Relaxed structures: TiTaO4

The amount of Mn in TiTaO4 was varied, by putting it in place of one Ti atom in cells of 36 and 24 atoms. In each cell the atoms and the lattice relaxed.

Mn substituting for Ti in TiTaO4 (I41md), 16.7% Mn, spin-polarized, relaxed in PBE:
36
Lattice="0 6.7345 0 6.7283 0 0 3.3642 -3.3672 -9.1604" pbc="T T T"
Ta 6.728 3.367 -9.104
O 6.728 -2.002 -7.711
O 6.728 2.002 -7.711
O 3.364 -1.332 -7.615
Ti 6.728 0 -7.62
O 3.364 1.332 -7.615
Ta 3.364 3.367 -7.594
O 4.75 3.367 -6.248
O 8.707 3.367 -6.248
Ta 3.364 0 -6.064
O 5.399 0 -6.091
O 8.058 0 -6.091
Ti 6.728 3.367 -6.137
O 3.364 -1.279 -4.591
O 3.364 1.279 -4.591
O 6.728 2.033 -4.553
Mn 3.364 3.367 -4.58
O 6.728 4.702 -4.553
Ta 6.728 0 -4.528
O 1.338 0 -3.081
Ti 3.364 0 -3.089
O 5.39 0 -3.081
Ta 6.728 3.367 -3.002
O 1.996 3.367 -2.929
O 4.732 3.367 -2.929
Ti 6.728 0 -1.562
O 3.364 1.324 -1.52
O 6.728 2.015 -1.536
Ta 3.364 3.367 -1.479
O 6.728 4.719 -1.536
O 3.364 5.41 -1.52
O 1.33 0 0
O 5.399 0 0
O 2.03 3.367 -0.012
O 4.698 3.367 -0.012
Ti 6.728 3.367 -0.034

Mn substituting for Ti in TiTaO4 (I41md), 25% Mn, spin-polarized, relaxed in PBE:
24
Lattice="0 0 -6.1203 0 6.7316 0 6.7198 0 0" pbc="T T T"
Ta 3.36 0 -6.07
O 1.363 0 -6.025
O 5.357 0 -6.025
O 3.36 1.362 -4.629
O 0 2.051 -4.577
Ti 3.36 3.366 -4.606
O 0 4.681 -4.577
O 3.36 5.369 -4.629
Ta 0 0 -4.545
O 1.381 0 -3.172
O 5.339 0 -3.172
Ti 3.36 0 -3.086
Ta 0 3.366 -3.016
O 2.032 3.366 -3.038
O 4.688 3.366 -3.038
Mn 0 0 -1.531
O 3.36 1.334 -1.513
O 0 2.09 -1.539
Ta 3.36 3.366 -1.483
O 0 4.642 -1.539
O 3.36 5.398 -1.513
Ti 0 3.366 -0.056
O 2.023 3.366 -0.033
O 4.697 3.366 -0.033

Mn substituting for Ti in TiTaO4 (I41md), 25% Mn, spin-polarized, relaxed in r2SCAN:
24
Lattice="0 0 -6.1205 0 6.6695 0 6.6556 0 0" pbc="T T T"
Ta 3.328 0 -6.063
O 1.35 0 -6.018
O 5.306 0 -6.018
O 3.328 1.36 -4.648
O 0 2.037 -4.58
Ti 3.328 3.335 -4.605
O 0 4.633 -4.58
O 3.328 5.309 -4.648
Ta 0 0 -4.546
O 1.368 0 -3.18
O 5.288 0 -3.18
Ti 3.328 0 -3.084
Ta 0 3.335 -3.017
O 2.008 3.335 -3.016
O 4.647 3.335 -3.016
Mn 0 0 -1.531
O 3.328 1.322 -1.496
O 0 2.077 -1.539
Ta 3.328 3.335 -1.475
O 0 4.593 -1.539
O 3.328 5.348 -1.496
Ti 0 3.335 -0.062
O 1.988 3.335 -0.055
O 4.668 3.335 -0.055
